Relaxed structures: Na6PBi

Biaxial strain was applied to Na6PBi in the (0001) plane. Positive strain is tensile. Indices refer to the conventional cell of the ordered crystal (R-3m). The atoms and the rest of the lattice relaxed, so that the only stress is the imposed one.

Na6PBi (R-3m), relaxed in PBEsol (VASP):
{"group": "R-3m", "cell": {"a": 5.157, "c": 25.193}, "sites": [["Bi", "3a", 0, 0, 0], ["Na", "6c", 0, 0, 0.1333], ["Na", "6c", 0, 0, 0.2581], ["Na", "6c", 0, 0, 0.3855], ["P", "3b", 0, 0, 0.5]]}

Na6PBi (R-3m), relaxed in PW91 (ABINIT):
{"group": "R-3m", "cell": {"a": 5.247, "c": 25.606}, "sites": [["Bi", "3a", 0, 0, 0], ["Na", "6c", 0, 0, 0.1334], ["Na", "6c", 0, 0, 0.2586], ["Na", "6c", 0, 0, 0.3861], ["P", "3b", 0, 0, 0.5]]}

Na6PBi (R-3m), relaxed in PBE+D3(BJ) (SIESTA):
{"group": "R-3m", "cell": {"a": 5.092, "c": 24.874}, "sites": [["Bi", "3a", 0, 0, 0], ["Na", "6c", 0, 0, 0.1323], ["Na", "6c", 0, 0, 0.2551], ["Na", "6c", 0, 0, 0.3841], ["P", "3b", 0, 0, 0.5]]}

Na6PBi (R-3m), +1.2% biaxial strain in the (0001) plane, relaxed in PBEsol (VASP):
{"group": "R-3m", "cell": {"a": 5.219, "c": 25.152}, "sites": [["Bi", "3a", 0, 0, 0], ["Na", "6c", 0, 0, 0.1331], ["Na", "6c", 0, 0, 0.2587], ["Na", "6c", 0, 0, 0.386], ["P", "3b", 0, 0, 0.5]]}

Na6PBi (R-3m), +1.2% biaxial strain in the (0001) plane, relaxed in PBE+D3(BJ) (SIESTA):
{"group": "R-3m", "cell": {"a": 5.153, "c": 24.849}, "sites": [["Bi", "3a", 0, 0, 0], ["Na", "6c", 0, 0, 0.1322], ["Na", "6c", 0, 0, 0.2556], ["Na", "6c", 0, 0, 0.3844], ["P", "3b", 0, 0, 0.5]]}

Na6PBi (R-3m), +2.4% biaxial strain in the (0001) plane, relaxed in PBEsol (VASP):
{"group": "R-3m", "cell": {"a": 5.281, "c": 25.119}, "sites": [["Bi", "3a", 0, 0, 0], ["Na", "6c", 0, 0, 0.1329], ["Na", "6c", 0, 0, 0.2592], ["Na", "6c", 0, 0, 0.3865], ["P", "3b", 0, 0, 0.5]]}

Na6PBi (R-3m), +2.4% biaxial strain in the (0001) plane, relaxed in PBE+D3(BJ) (SIESTA):
{"group": "R-3m", "cell": {"a": 5.214, "c": 24.823}, "sites": [["Bi", "3a", 0, 0, 0], ["Na", "6c", 0, 0, 0.1323], ["Na", "6c", 0, 0, 0.2563], ["Na", "6c", 0, 0, 0.3849], ["P", "3b", 0, 0, 0.5]]}

Na6PBi (R-3m), +3.6% biaxial strain in the (0001) plane, relaxed in PBEsol (VASP):
{"group": "R-3m", "cell": {"a": 5.343, "c": 25.091}, "sites": [["Bi", "3a", 0, 0, 0], ["Na", "6c", 0, 0, 0.1327], ["Na", "6c", 0, 0, 0.2598], ["Na", "6c", 0, 0, 0.3869], ["P", "3b", 0, 0, 0.5]]}

Na6PBi (R-3m), +3.6% biaxial strain in the (0001) plane, relaxed in PW91 (ABINIT):
{"group": "R-3m", "cell": {"a": 5.438, "c": 25.53}, "sites": [["Bi", "3a", 0, 0, 0], ["Na", "6c", 0, 0, 0.1334], ["Na", "6c", 0, 0, 0.2619], ["Na", "6c", 0, 0, 0.388], ["P", "3b", 0, 0, 0.5]]}

Na6PBi (R-3m), +3.6% biaxial strain in the (0001) plane, relaxed in PBE+D3(BJ) (SIESTA):
{"group": "R-3m", "cell": {"a": 5.275, "c": 24.8}, "sites": [["Bi", "3a", 0, 0, 0], ["Na", "6c", 0, 0, 0.1322], ["Na", "6c", 0, 0, 0.257], ["Na", "6c", 0, 0, 0.3854], ["P", "3b", 0, 0, 0.5]]}

Na6PBi (R-3m), +3.6% biaxial strain in the (0001) plane, other dimensions held, relaxed in PBEsol (VASP):
{"group": "R-3m", "cell": {"a": 5.343, "c": 25.193}, "sites": [["Bi", "3a", 0, 0, 0], ["Na", "6c", 0, 0, 0.1329], ["Na", "6c", 0, 0, 0.2602], ["Na", "6c", 0, 0, 0.3872], ["P", "3b", 0, 0, 0.5]]}

Na6PBi (R-3m), +3.6% biaxial strain in the (0001) plane, other dimensions held, relaxed in PBE+D3(BJ) (SIESTA):
{"group": "R-3m", "cell": {"a": 5.275, "c": 24.873}, "sites": [["Bi", "3a", 0, 0, 0], ["Na", "6c", 0, 0, 0.1322], ["Na", "6c", 0, 0, 0.257], ["Na", "6c", 0, 0, 0.3854], ["P", "3b", 0, 0, 0.5]]}
